Relaxed structures: MgZn2Te3

Films of MgZn2Te3 with (11-20) faces were cut to different thicknesses. Each has the bulk's composition, and bare surfaces. Indices refer to the conventional cell of the ordered crystal (P3m1). On the cubic axes of the simpler crystal in which Mg and Zn aren't told apart, (11-20) is of the type {110}. The in-plane lattice was held at the bulk's, and all atoms relaxed.

The (11-20) surface of MgZn2Te3 (P3m1), 4.4 Å film, relaxed in PBEsol (VASP):
12
Lattice="7.559 0 0 0 10.7956 0 0 0 15.1786" pbc="T T F"
Te 3.672 2.448 6.13
Te 0.907 6.215 6.333
Te 6.143 9.771 6.357
Zn 3.997 0.131 7.222
Zn 6.369 7.388 7.323
Mg 1.588 3.735 7.357
Mg 5.368 3.735 7.822
Zn 2.59 7.388 7.856
Zn 0.217 0.131 7.956
Te 4.686 6.215 8.846
Te 2.364 9.771 8.821
Te 7.452 2.448 9.049

The (11-20) surface of MgZn2Te3 (P3m1), 6.5 Å film, relaxed in PBEsol (VASP):
18
Lattice="7.559 0 0 0 10.7956 0 0 0 17.3571" pbc="T T F"
Te 3.824 2.569 6.203
Te 1.222 6.431 6.367
Te 6.271 9.877 6.385
Mg 1.441 3.736 6.833
Zn 3.994 0.132 7.01
Zn 6.493 7.4 7.047
Te 7.43 2.463 8.679
Mg 4.816 3.394 8.679
Te 4.834 6.231 8.679
Zn 2.3 7.106 8.679
Te 2.357 9.787 8.679
Zn 7.362 10.59 8.679
Zn 3.994 0.132 10.347
Zn 6.493 7.4 10.31
Mg 1.441 3.736 10.524
Te 1.222 6.431 10.99
Te 6.271 9.877 10.972
Te 3.824 2.569 11.154

The (11-20) surface of MgZn2Te3 (P3m1), 8.7 Å film, relaxed in PBEsol (VASP):
24
Lattice="7.559 0 0 0 10.7956 0 0 0 19.5357" pbc="T T F"
Te 3.788 2.532 6.088
Te 1.219 6.434 6.342
Te 6.281 9.894 6.373
Mg 1.531 3.782 6.993
Zn 4.03 0.161 7.079
Zn 6.541 7.451 7.142
Mg 4.915 3.481 8.416
Zn 2.389 7.169 8.555
Zn 7.441 10.657 8.584
Te 2.407 9.816 8.747
Te 7.472 2.509 8.784
Te 4.899 6.285 8.765
Te 3.693 2.509 10.752
Te 1.12 6.285 10.771
Te 6.186 9.816 10.789
Zn 6.169 7.169 10.98
Zn 3.661 10.657 10.952
Mg 1.136 3.481 11.12
Zn 2.762 7.451 12.393
Zn 0.251 0.161 12.456
Mg 5.31 3.782 12.542
Te 4.998 6.434 13.193
Te 2.501 9.894 13.163
Te 0.009 2.532 13.447
